Computed properties of TiHf2NbO8 (Pmmm)

The starting structure is that of TiO2 (P4_2/mnm), with 1/2 of the Ti replaced by Hf and 1/4 of the Ti replaced by Nb in one ordered arrangement.

Method
VASP relaxed the cell in LDA, with PBE PAW potentials (O, Ti_sv, Nb_sv, Hf_pv), a 520 eV cutoff, Gaussian smearing of 0.1 eV. A copy was also relaxed with the machine-learned potential PET-OMat-S.

Computing times, on virtual CPUs of a shared server
Method | k-points | One run
LDA (VASP) | 10×5×4 | 3.8 min on 2 CPUs
r2SCAN (VASP) | 10×5×4 | 5.3 min on 4 CPUs
PET-OMat-S | n/a | under 1 s on 1 CPU
One run is the wall time to compute the 12-atom cell from scratch, at fixed geometry with those k-points, plus any analysis of its bands, orbitals and charges, which differs between methods.

Structure
{"space_group": "Pmmm (No. 47)", "abc_angstrom": [3.082, 6.652, 6.721], "angles": [90, 90, 90], "sites": [["O", "2o", 0.5, 0.2971, 0], ["O", "2r", 0, 0.5, 0.3051], ["O", "2p", 0.5, 0.2018, 0.5], ["O", "2q", 0, 0, 0.1909], ["Ti", "1b", 0.5, 0, 0], ["Nb", "1h", 0.5, 0.5, 0.5], ["Hf", "1e", 0, 0.5, 0], ["Hf", "1c", 0, 0, 0.5]]}

Properties
Property | LDA | PET-OMat-S
Formation energy (eV/atom) | −3.524 | n/a
Volume per atom (Å³) | 11.48 | 12.14
Bulk modulus (GPa) | n/a | 212

It has no band gap in LDA, and the states at the Fermi level are mainly Nb d and Ti d.

Stability
At 0 K, PET-OMat-S finds it unstable, with imaginary vibration at the zone centre (down to 177i cm⁻¹).